Computed properties of Rb2SrPbBr6 (P21/c)

The starting structure is that of CsSrBr3 (Pnma), with half of the Sr replaced by Pb and Cs replaced by Rb in one ordered arrangement.

How was it computed?
PBE: plane-wave DFT (VASP), gave the structure
PBE0@PBE: hybrid DFT (GPAW), at the PBE geometry
PET-OMat-S: machine-learned potential, relaxed for itself

Computing times, on virtual CPUs of a shared server
Method | k-points | One run
PBE (VASP) | 2×3×2 | not given
PBE0@PBE (GPAW) | 1×2×1 | 79 s on 6 CPUs
PET-OMat-S | n/a | under 1 s on 1 CPU
One run is the wall time to compute the 20-atom cell from scratch, at fixed geometry with those k-points, plus any analysis of its bands, orbitals and charges, which differs between methods.

The PBE0@PBE k-mesh misses a band edge, which was reached by a step of 0.08 eV along the PBE bands. Spin-orbit coupling is left out of the properties listed below, though the crystal holds Pb. The formation energy's elemental references include the Br2 molecule.

Where are the atoms?
Monoclinic, P21/c (No. 14), with a = 11.632 Å, b = 8.093 Å, c = 8.490 Å, β = 90.5°
Br 4e (0.0545, 0.303, 0.202), 4e (0.4422, 0.302, 0.201), 4e (0.2495, 0.890, 0.035)
Rb 4e (0.2464, 0.025, 0.428)
Sr 2b (1/2, 0, 0)
Pb 2a (0, 0, 0)

Rb has 8 Br at 3.48 to 4.20 Å; Sr has 6 Br at 3.06 to 3.07 Å; Pb has 6 Br at 3.05 to 3.06 Å.

What does the calculation predict?
Band gap (eV): PBE gives 2.66, PBE0@PBE gives 4.07
Formation energy (eV/atom): PBE gives −1.736, PET-OMat-S gives −1.782
Volume per atom (Å³): PBE gives 39.96, PET-OMat-S gives 40.02
Bulk modulus (GPa): PET-OMat-S gives 16
Harmonic-mean electron mass (m_e): PBE gives 0.394
Harmonic-mean hole mass (m_e): PBE gives 0.51

In PBE the gap is direct; the valence edge is mainly Br p and Pb s; the conduction edge is mainly Pb p.

What is known of its stability?
At 0 K, PET-OMat-S finds no imaginary vibration in a supercell of 80 atoms.